Relaxed structures: WSe3

In WSe3, a fraction x of the W atoms was replaced by Mo. Every composition used one cell of 16 atoms with 4 of these sites, and the atoms and the lattice relaxed.

WSe3 (Im-3), relaxed in r2SCAN+rVV10+SOC (our DFT code):
{"group": "Im-3", "cell": {"a": 8.911}, "sites": [["Se", "24g", 0, 0.3265, 0.156], ["W", "8c", 0.25, 0.25, 0.25]]}

MoW3Se12 (R-3), relaxed in PBEsol (our DFT code):
{"group": "R-3", "cell": {"a": 12.491, "c": 7.655}, "sites": [["Mo", "3b", 0, 0, 0.5], ["Se", "18f", 0.0069, 0.8383, 0.3226], ["Se", "18f", 0.059, 0.2716, 0.1177], ["W", "9d", 0, 0.5, 0.5]]}

MoW3Se12 (R-3), relaxed in GAM (VASP):
{"group": "R-3", "cell": {"a": 12.884, "c": 7.899}, "sites": [["Mo", "3b", 0, 0, 0.5], ["Se", "18f", 0.0001, 0.838, 0.3207], ["Se", "18f", 0.0549, 0.2688, 0.1093], ["W", "9d", 0, 0.5, 0.5]]}

MoW3Se12 (R-3), relaxed in HSE06 (our DFT code):
{"group": "R-3", "cell": {"a": 12.51, "c": 7.669}, "sites": [["Mo", "3b", 0, 0, 0.5], ["Se", "18f", 0.0067, 0.8393, 0.3205], ["Se", "18f", 0.0586, 0.2698, 0.1169], ["W", "9d", 0, 0.5, 0.5]]}

MoWSe6 (C2/m), relaxed in PBEsol (our DFT code):
{"group": "C2/m", "cell": {"a": 12.468, "b": 8.822, "c": 8.821, "beta": 134.97}, "sites": [["Mo", "4f", 0.25, 0.25, 0.5], ["Se", "4i", 0.1687, 0.5, 0.8214], ["Se", "4i", 0.1699, 0.5, 0.516], ["Se", "8j", 0.0005, 0.1534, 0.6697], ["Se", "8j", 0.1533, 0.3306, 0.153], ["W", "4e", 0.25, 0.25, 0]]}

MoWSe6 (C2/m), relaxed in GAM (VASP):
{"group": "C2/m", "cell": {"a": 12.841, "b": 9.109, "c": 9.086, "beta": 134.94}, "sites": [["Mo", "4f", 0.25, 0.25, 0.5], ["Se", "4i", 0.1572, 0, 0.8328], ["Se", "4i", 0.1591, 0, 0.4814], ["Se", "8j", 0.0013, 0.3228, 0.8445], ["Se", "8j", 0.1742, 0.3412, 0.6761], ["W", "4e", 0.25, 0.25, 0]]}

MoWSe6 (C2/m), relaxed in r2SCAN+rVV10+SOC (our DFT code):
{"group": "C2/m", "cell": {"a": 12.547, "b": 8.892, "c": 8.876, "beta": 134.96}, "sites": [["Mo", "4f", 0.25, 0.25, 0.5], ["Se", "4i", 0.1721, 0.5, 0.8252], ["Se", "4i", 0.1731, 0.5, 0.5189], ["Se", "8j", 0.0009, 0.1545, 0.6714], ["Se", "8j", 0.153, 0.3275, 0.1524], ["W", "4e", 0.25, 0.25, 0]]}

MoWSe6 (C2/m), relaxed in HSE06 (our DFT code):
{"group": "C2/m", "cell": {"a": 12.465, "b": 8.848, "c": 8.81, "beta": 134.89}, "sites": [["Mo", "4f", 0.25, 0.25, 0.5], ["Se", "4i", 0.152, 0, 0.8225], ["Se", "4i", 0.1535, 0, 0.4813], ["Se", "8j", 0.0002, 0.3266, 0.8498], ["Se", "8j", 0.169, 0.3473, 0.6696], ["W", "4e", 0.25, 0.25, 0]]}

Mo3WSe12 (R-3), relaxed in PBEsol (our DFT code):
{"group": "R-3", "cell": {"a": 12.459, "c": 7.622}, "sites": [["Mo", "9d", 0, 0.5, 0.5], ["Se", "18f", 0.0091, 0.839, 0.3226], ["Se", "18f", 0.0593, 0.2716, 0.119], ["W", "3b", 0, 0, 0.5]]}

Mo3WSe12 (R-3), relaxed in GAM (VASP):
{"group": "R-3", "cell": {"a": 12.839, "c": 7.85}, "sites": [["Mo", "9d", 0, 0.5, 0.5], ["Se", "18f", 0.0053, 0.8408, 0.3216], ["Se", "18f", 0.0558, 0.2682, 0.1123], ["W", "3b", 0, 0, 0.5]]}

Mo3WSe12 (R-3), relaxed in HSE06 (our DFT code):
{"group": "R-3", "cell": {"a": 12.464, "c": 7.623}, "sites": [["Mo", "9d", 0, 0.5, 0.5], ["Se", "18f", 0.0098, 0.8401, 0.3205], ["Se", "18f", 0.0592, 0.2697, 0.1187], ["W", "3b", 0, 0, 0.5]]}

MoSe3 (Im-3), relaxed in r2SCAN (our DFT code):
{"group": "Im-3", "cell": {"a": 8.889}, "sites": [["Mo", "8c", 0.25, 0.25, 0.25], ["Se", "24g", 0, 0.3286, 0.152]]}

MoSe3 (Im-3), relaxed in PBEsol (our DFT code):
{"group": "Im-3", "cell": {"a": 8.794}, "sites": [["Mo", "8c", 0.25, 0.25, 0.25], ["Se", "24g", 0, 0.3317, 0.1518]]}

MoSe3 (Im-3), relaxed in GAM (VASP):
{"group": "Im-3", "cell": {"a": 9.054}, "sites": [["Mo", "8c", 0.25, 0.25, 0.25], ["Se", "24g", 0, 0.3255, 0.1537]]}

MoSe3 (Im-3), relaxed in HSE06 (our DFT code):
{"group": "Im-3", "cell": {"a": 8.793}, "sites": [["Mo", "8c", 0.25, 0.25, 0.25], ["Se", "24g", 0, 0.3301, 0.1498]]}
